Magnetic moments of Y3CrC7 (Cmcm)

The starting structure is that of Y3WB7 (Cmcm), with W replaced by Cr, and B replaced by C.

Method
VASP relaxed the atoms and the lattice in PBE, with PBE PAW potentials (C, Cr_pv, Y_sv), a 520 eV cutoff, Gaussian smearing of 0.1 eV and 7×7×3 k-points along the computed cell's own vectors. The spins are collinear and spin–orbit coupling is left out, so no moment has an orbital part. An atom's moment is the part within a sphere round it, so the atoms' moments needn't add up to the cell's.

Computing times, on virtual CPUs of a shared Intel Xeon server
Method | k-points | Work | Runs | Total CPU time
PBE (VASP) | 7×7×3 | 1 cell of 22 atoms, relaxed | 3 | 2.1 h
A total includes any relaxation, mostly from another method's geometry, and further runs for band edges, spin states, other properties or references, whose cells and meshes can differ.

A machine-learned potential finds that the relaxed structure, once disturbed, distorts and gains about 16 meV per atom or more. The atoms moved far, or the cell changed much in shape, as it relaxed. So its bonds may not be those of the starting structure. The PBE formation energy is against the pure elements, each relaxed by the same method, and has no fitted corrections. In a test on known compounds, such values lay typically 0.05 eV per atom from measured enthalpies, and over 0.18 in one case of ten.

Results
Property | Method and value
Net spin moment of the 22-atom cell | PBE gives 0.00 μB
Formation energy | PBE gives 0.227 eV/atom
Volume | PBE gives 11.67 Å³ per atom

In PBE the state given has no atom with a moment of 0.1 μB or more, and no gap or one of under 0.1 eV. Its spins started with sizes of 3 μB on Cr. The crystal was first relaxed from a start with parallel spins, and one other pattern of signs was then tried at that geometry. That ended with much the same moments as the first. An order that wasn't tried may lie lower. The relaxation kept the symmetry of the atoms and their starting spins. Any distortions of under 0.02 Å were then averaged out.

As the formation energy is positive, the crystal is unstable against its elements in this method.

Structure
The crystal is orthorhombic (Cmcm). Its 22-atom cell in POSCAR format:
Y3CrC7
1.0
-3.6017 0 0
-1.8008 8.9818 0
0 0 -7.9339
C Cr Y
14 2 6
Direct
0.5343 0.9315 0.25
0.4657 0.0685 0.75
0.5158 0.9684 0.594
0.4842 0.0316 0.406
0.4842 0.0316 0.094
0.5158 0.9684 0.906
0.6 0.8 0.6534
0.4 0.2 0.3466
0.6712 0.6577 0.5616
0.3288 0.3423 0.4384
0.3288 0.3423 0.0616
0.6712 0.6577 0.9384
0.6 0.8 0.8466
0.4 0.2 0.1534
0.0352 0.9296 0.75
0.9648 0.0704 0.25
0.8967 0.2065 0.5603
0.1033 0.7935 0.4397
0.764 0.472 0.25
0.236 0.528 0.75
0.8967 0.2065 0.9397
0.1033 0.7935 0.0603

Spin moments in μB, in the same order of atoms:
PBE: 0.00 0.00 0.00 0.00 0.00 0.00 0.00 0.00 0.00 0.00 0.00 0.00 0.00 0.00 0.00 0.00 0.00 0.00 0.00 0.00 0.00 0.00